Relaxed structures: Ge3Si

The amount of P in Ge3Si was varied, by putting it in place of one Si atom (site 2 of 2) in cells of 32 and 16 atoms. In each cell the atoms and the lattice relaxed.

P substituting for Si (site 2 of 2) in Ge3Si (P3m1), 12.5% P, spin-polarized, relaxed in r2SCAN (VASP):
{"group": "P3m1", "cell": {"a": 7.935, "c": 12.938}, "sites": [["Ge", "1a", 0, 0, 0.6585], ["Ge", "1b", "1/3", "2/3", 0.0932], ["Ge", "1b", "1/3", "2/3", 0.5907], ["Ge", "1b", "1/3", "2/3", 0.9041], ["Ge", "1c", "2/3", "1/3", 0.1556], ["Ge", "1c", "2/3", "1/3", 0.3492], ["Ge", "3d", 0.0015, 0.5007, 0.6565], ["Ge", "3d", 0.1664, 0.3328, 0.3481], ["Ge", "3d", 0.1666, 0.3331, 0.1569], ["Ge", "3d", 0.3319, 0.166, 0.0919], ["Ge", "3d", 0.334, 0.167, 0.594], ["Ge", "3d", 0.3372, 0.1686, 0.902], ["P", "1a", 0, 0, 0.8434], ["Si", "1b", "1/3", "2/3", 0.4064], ["Si", "3d", 0.0032, 0.5016, 0.8417], ["Si", "3d", 0.3325, 0.1662, 0.4087]]}

P substituting for Si (site 2 of 2) in Ge3Si (P3m1), 12.5% P, spin-polarized, relaxed in PBEsol (GPAW):
{"group": "P3m1", "cell": {"a": 7.959, "c": 12.94}, "sites": [["Ge", "1a", 0, 0, 0.6582], ["Ge", "1b", "1/3", "2/3", 0.0941], ["Ge", "1b", "1/3", "2/3", 0.5902], ["Ge", "1b", "1/3", "2/3", 0.9047], ["Ge", "1c", "2/3", "1/3", 0.1554], ["Ge", "1c", "2/3", "1/3", 0.3491], ["Ge", "3d", 0.002, 0.501, 0.656], ["Ge", "3d", 0.1663, 0.3326, 0.3483], ["Ge", "3d", 0.1665, 0.333, 0.157], ["Ge", "3d", 0.3317, 0.1659, 0.0924], ["Ge", "3d", 0.3342, 0.1671, 0.594], ["Ge", "3d", 0.3368, 0.1684, 0.902], ["P", "1a", 0, 0, 0.8437], ["Si", "1b", "1/3", "2/3", 0.4057], ["Si", "3d", 0.004, 0.502, 0.8416], ["Si", "3d", 0.3325, 0.1662, 0.4083]]}

P substituting for Si (site 2 of 2) in Ge3Si (P3m1), 25% P, relaxed in r2SCAN (VASP):
16
Lattice="-3.9879 0 0 1.994 3.4537 0 0 0 -25.6788" pbc="T T T"
Ge 0 0 -24.45
Si 0 2.302 -23.677
Ge 0 2.302 -21.255
Ge 0 0 -20.419
Si 0 0 -18.028
Ge -1.994 1.151 -17.269
Ge -1.994 1.151 -14.781
Ge 0 0 -13.969
Ge 0 0 -11.511
P 0 2.302 -10.816
Ge 0 2.302 -8.465
Ge 0 0 -7.69
Si 0 0 -5.295
Ge -1.994 1.151 -4.531
Ge -1.994 1.151 -2.049
Ge 0 0 -1.227

P substituting for Si (site 2 of 2) in Ge3Si (P3m1), 25% P, relaxed in PBEsol (GPAW):
16
Lattice="-3.997 0 0 1.9985 3.4615 0 0 0 -25.6985" pbc="T T T"
Ge 0 0 -24.469
Si 0 2.308 -23.696
Ge 0 2.308 -21.268
Ge 0 0 -20.435
Si 0 0 -18.038
Ge -1.999 1.154 -17.28
Ge -1.999 1.154 -14.79
Ge 0 0 -13.978
Ge 0 0 -11.515
P 0 2.308 -10.828
Ge 0 2.308 -8.47
Ge 0 0 -7.701
Si 0 0 -5.3
Ge -1.999 1.154 -4.537
Ge -1.999 1.154 -2.051
Ge 0 0 -1.23
